Computed properties of HgPbSn2S3Se (Pm)

This crystal was built from Pb2Sn2S3Se (Pm; itself made from PbS by substitution) by replacing 50% of the Pb by Ge in an ordered pattern, then replacing Ge by Hg.

Method
The geometry is from PBEsol (our DFT code, 420 eV cutoff) under symmetry constraints. Values from the machine-learned potential PET-OMAD-S and r2SCAN (VASP) follow a separate relaxation.

Computing times, on virtual CPUs of a shared AMD EPYC server
Method | k-points | One run
PBEsol (our DFT code) | 4×6×4 | 77 s on 1 CPU
r2SCAN (VASP) | 4×6×4 | not given
HSE06 (VASP) | 2×3×2 | not given
PET-OMAD-S | n/a | under 1 s on 1 CPU
One run is the wall time to compute the 8-atom cell from scratch, at fixed geometry with those k-points, plus any analysis of its bands, orbitals and charges, which differs between methods.

The formation energy's elemental references include the S8 molecule.

Structure
The crystal is monoclinic (Pm). Its primitive cell in JSON:
{"lattice_angstrom": [[7.0341, 0.0, 0.214], [0.0, 4.1334, 0.0], [-2.1466, 0.0, 6.6852]], "species": ["S", "S", "S", "Se", "Sn", "Sn", "Hg", "Pb"], "fractional": [[0.2443, 0.0, 0.7481], [0.2684, 0.5, 0.2436], [0.7874, 0.0, 0.2756], [0.7507, 0.5, 0.7827], [0.006, 0.0, 0.0102], [0.9966, 0.5, 0.49], [0.4476, 0.5, 0.9586], [0.4989, 0.0, 0.4912]]}

Properties
Formation energy (eV/atom): PBEsol gives −0.372, PET-OMAD-S gives −0.375
Volume per atom (Å³): PBEsol gives 24.53, PET-OMAD-S gives 23.94, r2SCAN gives 26.00
Bulk modulus (GPa): PBEsol gives 34, PET-OMAD-S gives 52
Shear modulus (GPa): PBEsol gives 18, PET-OMAD-S gives 14

It has no band gap in PBEsol. r2SCAN in our DFT code has no result, as it relaxes the parent to another structure. The hybrid MN15 in the program VASP has no result, as it ends with partly filled bands, in which exact exchange at long range can trap a run.

Stability
At 0 K, PBEsol finds no imaginary vibration at the zone centre, though local-orbital LDA in the program CP2K finds a vibration that is very soft or unstable.